Crystal record: ZnCo2O4 (Fd-3m)

The starting structure is Materials Project mp-753489.

Method
VASP relaxed the atoms and the lattice in PBE+U, with PBE PAW potentials (O, Co, Zn), a 520 eV cutoff, Gaussian smearing of 0.05 eV, U = 3.32 eV on Co d and 5×5×5 k-points along the computed cell's own vectors. r2SCAN was run once at that geometry, with no U, from the same starting spins. The spins are collinear and spin–orbit coupling is left out, so no moment has an orbital part. An atom's moment is the part within a sphere round it, so the atoms' moments needn't add up to the cell's.

Computing times, on virtual CPUs of a shared Intel Xeon server
Method | k-points | Work | Runs | Total CPU time
PBE+U (VASP) | 5×5×5 | 1 cell of 14 atoms, relaxed | 16 | 15 h
r2SCAN (VASP) | 5×5×5 | 1 cell of 14 atoms, fixed geometry | 1 | 4.5 min
A total includes any relaxation, mostly from another method's geometry, and further runs for band edges, spin states, other properties or references, whose cells and meshes can differ.

The PBE+U formation energy is against the pure elements, each relaxed by the same method but with no U on Co. It includes the fitted corrections of Wang et al. (2021) that the Materials Project uses: −0.687 eV for each O and −1.638 eV for each Co. In a test on known compounds, such values lay typically 0.05 eV per atom from measured enthalpies, and over 0.18 in one case of ten. It doesn't show whether the crystal is stable against other compounds.

Structure
The crystal is cubic (Fd-3m). Its 14-atom cell in extended XYZ format, in Å:
14
Lattice="0 4.0762 4.0762 4.0762 0 4.0762 4.0762 4.0762 0" pbc="T T T"
O 4.977 4.977 3.175
O 3.175 4.977 4.977
O 4.977 3.175 4.977
O 7.016 7.016 7.016
O 5.213 7.016 5.213
O 7.016 5.213 5.213
O 3.175 3.175 3.175
O 5.213 5.213 7.016
Co 5.095 5.095 5.095
Co 3.057 3.057 5.095
Co 5.095 3.057 3.057
Co 3.057 5.095 3.057
Zn 0 0 0
Zn 2.038 2.038 2.038

Spin moments in μB, in the same order of atoms:
PBE+U: 0.00 0.00 0.00 0.00 0.00 0.00 0.00 0.00 0.00 0.00 0.00 0.00 0.00 0.00
r2SCAN: 0.00 0.00 0.00 0.00 0.00 0.00 0.00 0.00 0.00 0.00 0.00 0.00 0.00 0.00

Results
Property | Method and value
Net spin moment of the 14-atom cell | PBE+U gives 0.00 μB, r2SCAN gives 0.01 μB
Formation energy | PBE+U gives −1.526 eV/atom
Volume | PBE+U gives 9.68 Å³ per atom

In PBE+U the state given has no atom with a moment of 0.1 μB or more, and a gap at the computed k-points. Its spins started with sizes of 0.6 μB on Co. The crystal was first relaxed from a start with parallel spins, and two other patterns of signs were then tried at that geometry. Both ended with much the same moments as the first. An order that wasn't tried may lie lower. The same was done from high starting moments on Co, which ended 157 meV per atom higher, with up to 3.1 μB on Co. The relaxation kept the symmetry of the atoms and their starting spins. Any distortions of under 0.02 Å were then averaged out.

Experiment
The measured lattice constant a is 8.0874 Å (Dolla et al., 2018; one of 2 reports), while PBE+U gives 8.152 Å.